Relaxed structures: RbRuF6

The outermost plane of F on both faces of a (11-20) film of RbRuF6 was replaced by Cl or Br. The film has 16 atoms in its cell. They relaxed, at the in-plane lattice that an earlier step gave it.

A (11-20) film of RbRuF6, about 8 Å thick, spin-polarized, relaxed in PBEsol:
16
Lattice="5.1605 0 0 -1.4019 6.6379 0 0 0 19.5035" pbc="T T F"
F 3.723 0.7 6.43
F 0.035 5.938 6.43
Ru 2.58 0 7.707
F 1.671 1.638 7.718
F 2.087 5 7.718
Rb -0.701 3.319 8.02
F 3.728 0.673 9.041
F 0.031 5.965 9.041
F 0.732 2.646 10.463
F 3.027 3.992 10.463
Rb 0 0 11.483
F 2.788 1.681 11.785
Ru 1.879 3.319 11.796
F 0.97 4.957 11.785
F 0.736 2.619 13.074
F 3.022 4.019 13.074

A (11-20) film of RbRuF6, about 8 Å thick, spin-polarized, relaxed in r2SCAN:
16
Lattice="5.1605 0 0 -1.4019 6.6379 0 0 0 19.5035" pbc="T T F"
F 3.737 0.68 6.481
F 0.021 5.958 6.481
Ru 2.58 0 7.758
F 1.7 1.654 7.765
F 2.059 4.984 7.765
Rb -0.701 3.319 7.984
F 3.741 0.656 9.086
F 0.018 5.982 9.086
F 0.719 2.663 10.417
F 3.04 3.975 10.417
Rb 0 0 11.519
F 2.76 1.665 11.738
Ru 1.879 3.319 11.746
F 0.999 4.973 11.738
F 0.722 2.639 13.023
F 3.036 3.999 13.023

A (11-20) film of RbRuF6, about 8 Å thick, with Cl for the outermost F, spin-polarized, relaxed in PBEsol:
16
Lattice="5.1605 0 0 -1.4019 6.6379 0 0 0 19.6421" pbc="T T F"
Cl 3.844 0.993 5.992
Cl -0.086 5.645 5.992
Ru 2.58 0 7.535
F 1.494 1.533 7.628
F 2.265 5.104 7.628
Rb -0.701 3.319 8.411
F 3.647 0.749 8.939
F 0.111 5.889 8.939
F 0.812 2.57 10.703
F 2.946 4.068 10.703
Rb 0 0 11.231
F 2.966 1.786 12.014
F 0.793 4.852 12.014
Ru 1.879 3.319 12.107
Cl 0.615 2.326 13.65
Cl 3.143 4.312 13.65

A (11-20) film of RbRuF6, about 8 Å thick, with Cl for the outermost F, spin-polarized, relaxed in r2SCAN:
16
Lattice="5.1605 0 0 -1.4019 6.6379 0 0 0 19.6421" pbc="T T F"
Cl 3.827 1.025 5.994
Cl -0.068 5.613 5.994
Ru 2.58 0 7.547
F 1.474 1.518 7.65
F 2.284 5.12 7.65
Rb -0.701 3.319 8.415
F 3.639 0.756 8.953
F 0.12 5.882 8.953
F 0.821 2.563 10.689
F 2.938 4.075 10.689
Rb 0 0 11.227
F 2.985 1.801 11.992
F 0.773 4.837 11.992
Ru 1.879 3.319 12.095
Cl 0.633 2.294 13.649
Cl 3.126 4.344 13.649

A (11-20) film of RbRuF6, about 8 Å thick, with Br for the outermost F, spin-polarized, relaxed in PBEsol:
16
Lattice="5.1605 0 0 -1.4019 6.6379 0 0 0 19.6421" pbc="T T F"
Br 3.866 1.131 5.813
Br -0.107 5.507 5.813
Ru 2.58 0 7.459
F 1.42 1.483 7.564
F 2.339 5.155 7.564
Rb -0.701 3.319 8.524
F 3.615 0.783 8.882
F 0.144 5.855 8.882
F 0.845 2.536 10.76
F 2.914 4.102 10.76
Rb 0 0 11.118
F 3.04 1.836 12.078
F 0.719 4.802 12.078
Ru 1.879 3.319 12.183
Br 0.594 2.188 13.829
Br 3.165 4.45 13.829

A (11-20) film of RbRuF6, about 8 Å thick, with Br for the outermost F, spin-polarized, relaxed in r2SCAN:
16
Lattice="5.1605 0 0 -1.4019 6.6379 0 0 0 19.6421" pbc="T T F"
Br 3.823 1.189 5.807
Br -0.065 5.449 5.807
Ru 2.58 0 7.465
F 1.381 1.448 7.584
F 2.377 5.19 7.584
Rb -0.701 3.319 8.539
F 3.594 0.8 8.893
F 0.164 5.838 8.893
F 0.865 2.519 10.749
F 2.893 4.118 10.749
Rb 0 0 11.104
F 3.078 1.871 12.058
F 0.68 4.767 12.058
Ru 1.879 3.319 12.177
Br 0.636 2.13 13.835
Br 3.122 4.508 13.835
